Relaxed structures: Ti5Si3C

In Ti5Si3C, one Ti atom in 20 (8-fold site) was replaced by V or Zr. All runs used one cell of 36 atoms, in which the atoms and the lattice relaxed.

V substituting for Ti (8-fold site) in Ti5Si3C (P63/mcm), 1 in 20, relaxed in PBEsol (GPAW):
{"group": "P312", "cell": {"a": 7.398, "c": 10.176}, "sites": [["C", "1c", "1/3", "2/3", 0], ["C", "1d", "1/3", "2/3", 0.5], ["C", "2h", "1/3", "2/3", 0.2503], ["Si", "6l", 0.3302, 0.0727, 0.1204], ["Si", "6l", 0.333, 0.0724, 0.626], ["Ti", "1b", 0, 0, 0.5], ["Ti", "1e", "2/3", "1/3", 0], ["Ti", "1f", "2/3", "1/3", 0.5], ["Ti", "2g", 0, 0, 0.2469], ["Ti", "2i", "2/3", "1/3", 0.2483], ["Ti", "6l", 0.1003, 0.4331, 0.375], ["Ti", "6l", 0.1005, 0.4343, 0.8748], ["V", "1a", 0, 0, 0]]}

Zr substituting for Ti (8-fold site) in Ti5Si3C (P63/mcm), 1 in 20, relaxed in PBEsol (GPAW):
{"group": "P312", "cell": {"a": 7.436, "c": 10.306}, "sites": [["C", "1c", "1/3", "2/3", 0], ["C", "1d", "1/3", "2/3", 0.5], ["C", "2h", "1/3", "2/3", 0.2506], ["Si", "6l", 0.3339, 0.0736, 0.6232], ["Si", "6l", 0.3386, 0.0729, 0.1325], ["Ti", "1b", 0, 0, 0.5], ["Ti", "1e", "2/3", "1/3", 0], ["Ti", "1f", "2/3", "1/3", 0.5], ["Ti", "2g", 0, 0, 0.2543], ["Ti", "2i", "2/3", "1/3", 0.2525], ["Ti", "6l", 0.1016, 0.4353, 0.3755], ["Ti", "6l", 0.1024, 0.435, 0.8745], ["Zr", "1a", 0, 0, 0]]}
